Pb2CdSe2Te (P3m1)

Pb2CdSe2Te was derived from Pb2SnSe2Te (P3m1; itself made from PbSe by substitution) by replacing Sn by Cd.

The geometry is from HSE06 (our DFT code, 420 eV cutoff) under symmetry constraints. Values from r2SCAN (our DFT code) and the machine-learned potential MACE-MPA-0 follow a separate relaxation.

Computing times, on virtual CPUs of a shared AMD EPYC server
Method | k-points | One run
HSE06 (our DFT code) | 5×5×2 | 75 s on 1 CPU
r2SCAN (our DFT code) | 6×6×2 | 26 s on 1 CPU
GLLB-SC (GPAW) | 6×6×2 | not given
CAM-B3LYP (our DFT code) | 5×5×2 | 55 s on 2 CPUs
MACE-MPA-0 | n/a | under 1 s on 1 CPU
One run is the wall time to compute the 6-atom cell from scratch, at fixed geometry with those k-points, plus any analysis of its bands, orbitals and charges, which differs between methods. Semilocal runs correct the energies, forces and stresses of HSE06 (our DFT code) and CAM-B3LYP (our DFT code) for a coarse k-mesh, and a single run's time leaves them out.

Spin-orbit coupling is left out of the properties listed below, though the crystal holds Pb and Te. The HSE06 k-mesh is coarse, which can put its gap about 0.05 eV off.

The crystal is trigonal (P3m1). Its primitive cell in extended XYZ format, in Å:
6
Lattice="4.3394 0 0 -2.1697 3.7581 0 0 0 10.5997" pbc="T T T"
Se 0 2.505 8.984
Se 0 0 5.379
Cd 0 0 10.446
Te 2.17 1.253 1.567
Pb 2.17 1.253 7.14
Pb 0 2.505 3.584

Cd has 3 Se at 2.90 and 3 Te at 3.04 Å.

At 0 K, HSE06 finds no imaginary vibration at the zone centre, though the hybrid CAM-B3LYP in our DFT code finds it unstable, with imaginary vibration at the zone centre (down to 47i cm⁻¹).

Property | HSE06 | r2SCAN | MACE-MPA-0
Band gap (eV) | 0.74 | 0.56 | n/a
Formation energy (eV/atom) | −0.537 | −0.589 | −0.486
Volume per atom (Å³) | 28.81 | 28.91 | 29.60
Bulk modulus (GPa) | n/a | n/a | 42
Harmonic-mean electron mass (m_e) | n/a | 0.212 | n/a
Harmonic-mean hole mass (m_e) | n/a | 0.46 | n/a

In HSE06 the gap is indirect. CAM-B3LYP typically makes a semiconductor's gap 2.5 eV too wide. The hybrid CAM-B3LYP in our DFT code disagrees on the band gap, giving 2.98 eV. Local-orbital LDA in the program CP2K disagrees on the band gap, giving 0.02 eV.